Relaxed structures: POFCl2

Hydrostatic pressure was applied to POFCl2. The atoms and the lattice relaxed at each pressure.

POFCl2 (P21/c), relaxed in r2SCAN+D3(BJ):
{"group": "P2_1/c", "cell": {"a": 9.315, "b": 5.54, "c": 9.055, "beta": 115.5}, "sites": [["Cl", "4e", 0.1966, 0.5969, 0.3806], ["Cl", "4e", 0.4256, 0.1899, 0.6052], ["F", "4e", 0.0978, 0.1667, 0.4644], ["O", "4e", 0.209, 0.0364, 0.196], ["P", "4e", 0.2227, 0.138, 0.0544]]}

POFCl2 (P21/c), relaxed in rVV10:
{"group": "P2_1/c", "cell": {"a": 9.31, "b": 5.49, "c": 9.094, "beta": 115.85}, "sites": [["Cl", "4e", 0.1961, 0.6025, 0.3788], ["Cl", "4e", 0.4312, 0.1878, 0.6061], ["F", "4e", 0.0974, 0.1599, 0.4627], ["O", "4e", 0.2105, 0.0361, 0.1978], ["P", "4e", 0.2244, 0.138, 0.0547]]}

POFCl2 (P21/c), relaxed in r2SCAN+D4:
{"group": "P2_1/c", "cell": {"a": 9.336, "b": 5.553, "c": 9.076, "beta": 115.51}, "sites": [["Cl", "4e", 0.197, 0.5964, 0.3809], ["Cl", "4e", 0.4246, 0.1895, 0.6051], ["F", "4e", 0.0974, 0.168, 0.4644], ["O", "4e", 0.209, 0.036, 0.1956], ["P", "4e", 0.2225, 0.1377, 0.0544]]}

POFCl2 (P21/c), relaxed in HSE06+D3(BJ):
{"group": "P2_1/c", "cell": {"a": 9.416, "b": 5.512, "c": 9.167, "beta": 115.71}, "sites": [["Cl", "4e", 0.1974, 0.5975, 0.3808], ["Cl", "4e", 0.4254, 0.1928, 0.6033], ["F", "4e", 0.1017, 0.1667, 0.4649], ["O", "4e", 0.2117, 0.0346, 0.1925], ["P", "4e", 0.2247, 0.1366, 0.0529]]}

POFCl2 (P21/c), at 2 GPa, relaxed in r2SCAN+D3(BJ):
{"group": "P2_1/c", "cell": {"a": 8.796, "b": 5.421, "c": 8.606, "beta": 115.74}, "sites": [["Cl", "4e", 0.2133, 0.6006, 0.3909], ["Cl", "4e", 0.4253, 0.1541, 0.6184], ["F", "4e", 0.0785, 0.1699, 0.4543], ["O", "4e", 0.2021, 0.0461, 0.2083], ["P", "4e", 0.219, 0.1476, 0.06]]}

POFCl2 (P21/c), at 2 GPa, relaxed in rVV10:
{"group": "P2_1/c", "cell": {"a": 8.847, "b": 5.386, "c": 8.683, "beta": 115.9}, "sites": [["Cl", "4e", 0.2139, 0.6047, 0.3881], ["Cl", "4e", 0.4282, 0.1505, 0.6182], ["F", "4e", 0.078, 0.1639, 0.4506], ["O", "4e", 0.2015, 0.0451, 0.2065], ["P", "4e", 0.2196, 0.1477, 0.0581]]}

POFCl2 (P21/c), at 2 GPa, relaxed in r2SCAN+D4:
{"group": "P2_1/c", "cell": {"a": 8.809, "b": 5.425, "c": 8.619, "beta": 115.74}, "sites": [["Cl", "4e", 0.2129, 0.6003, 0.3907], ["Cl", "4e", 0.4252, 0.1548, 0.6182], ["F", "4e", 0.0789, 0.1699, 0.4547], ["O", "4e", 0.2023, 0.0458, 0.208], ["P", "4e", 0.219, 0.1474, 0.06]]}

POFCl2 (P21/c), at 2 GPa, relaxed in HSE06+D3(BJ):
{"group": "P2_1/c", "cell": {"a": 8.901, "b": 5.345, "c": 8.715, "beta": 115.86}, "sites": [["Cl", "4e", 0.2095, 0.6017, 0.3858], ["Cl", "4e", 0.4278, 0.162, 0.6145], ["F", "4e", 0.0857, 0.1624, 0.4544], ["O", "4e", 0.2035, 0.0435, 0.2011], ["P", "4e", 0.2208, 0.1466, 0.0556]]}

POFCl2 (P21/c), at 4 GPa, relaxed in r2SCAN+D3(BJ):
{"group": "P2_1/c", "cell": {"a": 8.482, "b": 5.371, "c": 8.389, "beta": 115.86}, "sites": [["Cl", "4e", 0.2242, 0.6002, 0.3971], ["Cl", "4e", 0.4247, 0.1351, 0.625], ["F", "4e", 0.0668, 0.1737, 0.4484], ["O", "4e", 0.1981, 0.0501, 0.2138], ["P", "4e", 0.2168, 0.1523, 0.0625]]}

POFCl2 (P21/c), at 4 GPa, relaxed in rVV10:
{"group": "P2_1/c", "cell": {"a": 8.524, "b": 5.363, "c": 8.449, "beta": 115.9}, "sites": [["Cl", "4e", 0.226, 0.6029, 0.3953], ["Cl", "4e", 0.4261, 0.1299, 0.625], ["F", "4e", 0.065, 0.1707, 0.4452], ["O", "4e", 0.1978, 0.049, 0.2133], ["P", "4e", 0.2172, 0.1524, 0.0614]]}

POFCl2 (P21/c), at 4 GPa, relaxed in r2SCAN+D4:
{"group": "P2_1/c", "cell": {"a": 8.489, "b": 5.377, "c": 8.395, "beta": 115.85}, "sites": [["Cl", "4e", 0.224, 0.6, 0.3972], ["Cl", "4e", 0.4245, 0.1354, 0.6249], ["F", "4e", 0.0669, 0.1742, 0.4489], ["O", "4e", 0.1984, 0.05, 0.2141], ["P", "4e", 0.2169, 0.1522, 0.0627]]}

POFCl2 (P21/c), at 4 GPa, relaxed in HSE06+D3(BJ):
{"group": "P2_1/c", "cell": {"a": 8.545, "b": 5.32, "c": 8.446, "beta": 115.99}, "sites": [["Cl", "4e", 0.2237, 0.6001, 0.3944], ["Cl", "4e", 0.4256, 0.1368, 0.6229], ["F", "4e", 0.071, 0.1696, 0.4474], ["O", "4e", 0.1992, 0.049, 0.2088], ["P", "4e", 0.2182, 0.1527, 0.0594]]}

POFCl2 (P21/c), at 6 GPa, relaxed in r2SCAN+D3(BJ):
{"group": "P2_1/c", "cell": {"a": 8.239, "b": 5.345, "c": 8.236, "beta": 115.84}, "sites": [["Cl", "4e", 0.2316, 0.5994, 0.4021], ["Cl", "4e", 0.4241, 0.123, 0.6288], ["F", "4e", 0.0576, 0.178, 0.4456], ["O", "4e", 0.1961, 0.053, 0.2192], ["P", "4e", 0.2153, 0.1553, 0.065]]}

POFCl2 (P21/c), at 6 GPa, relaxed in rVV10:
{"group": "P2_1/c", "cell": {"a": 8.282, "b": 5.353, "c": 8.278, "beta": 115.75}, "sites": [["Cl", "4e", 0.2326, 0.6021, 0.4004], ["Cl", "4e", 0.4252, 0.1191, 0.6287], ["F", "4e", 0.0556, 0.1766, 0.4438], ["O", "4e", 0.1967, 0.0515, 0.2204], ["P", "4e", 0.2159, 0.1546, 0.0649]]}

POFCl2 (P21/c), at 6 GPa, relaxed in r2SCAN+D4:
{"group": "P2_1/c", "cell": {"a": 8.252, "b": 5.346, "c": 8.245, "beta": 115.85}, "sites": [["Cl", "4e", 0.2312, 0.5993, 0.4019], ["Cl", "4e", 0.4242, 0.1235, 0.6286], ["F", "4e", 0.058, 0.1776, 0.4457], ["O", "4e", 0.1961, 0.0529, 0.2188], ["P", "4e", 0.2153, 0.1552, 0.0648]]}

POFCl2 (P21/c), at 6 GPa, relaxed in HSE06+D3(BJ):
{"group": "P2_1/c", "cell": {"a": 8.306, "b": 5.283, "c": 8.292, "beta": 116.11}, "sites": [["Cl", "4e", 0.2316, 0.5998, 0.3992], ["Cl", "4e", 0.4254, 0.1237, 0.6272], ["F", "4e", 0.0622, 0.1723, 0.4429], ["O", "4e", 0.1961, 0.0526, 0.2129], ["P", "4e", 0.2165, 0.1562, 0.061]]}

POFCl2 (P21/c), at 8 GPa, relaxed in r2SCAN+D3(BJ):
{"group": "P2_1/c", "cell": {"a": 8.049, "b": 5.319, "c": 8.126, "beta": 115.8}, "sites": [["Cl", "4e", 0.2369, 0.5986, 0.4057], ["Cl", "4e", 0.4239, 0.1144, 0.6309], ["F", "4e", 0.0502, 0.1808, 0.4435], ["O", "4e", 0.1945, 0.0555, 0.2231], ["P", "4e", 0.214, 0.1576, 0.0665]]}

POFCl2 (P21/c), at 8 GPa, relaxed in rVV10:
{"group": "P2_1/c", "cell": {"a": 8.088, "b": 5.336, "c": 8.16, "beta": 115.62}, "sites": [["Cl", "4e", 0.2377, 0.6011, 0.4043], ["Cl", "4e", 0.4245, 0.1109, 0.6309], ["F", "4e", 0.048, 0.1805, 0.4425], ["O", "4e", 0.1955, 0.054, 0.2252], ["P", "4e", 0.2145, 0.1567, 0.0671]]}

POFCl2 (P21/c), at 8 GPa, relaxed in r2SCAN+D4:
{"group": "P2_1/c", "cell": {"a": 8.061, "b": 5.319, "c": 8.134, "beta": 115.81}, "sites": [["Cl", "4e", 0.2365, 0.5987, 0.4054], ["Cl", "4e", 0.4239, 0.1149, 0.6308], ["F", "4e", 0.0507, 0.1804, 0.4435], ["O", "4e", 0.1945, 0.0553, 0.2227], ["P", "4e", 0.214, 0.1575, 0.0664]]}

POFCl2 (P21/c), at 8 GPa, relaxed in HSE06+D3(BJ):
{"group": "P2_1/c", "cell": {"a": 8.102, "b": 5.265, "c": 8.165, "beta": 116.08}, "sites": [["Cl", "4e", 0.2374, 0.599, 0.4035], ["Cl", "4e", 0.425, 0.1145, 0.6299], ["F", "4e", 0.0543, 0.176, 0.4409], ["O", "4e", 0.1946, 0.0553, 0.2176], ["P", "4e", 0.2151, 0.1585, 0.0631]]}
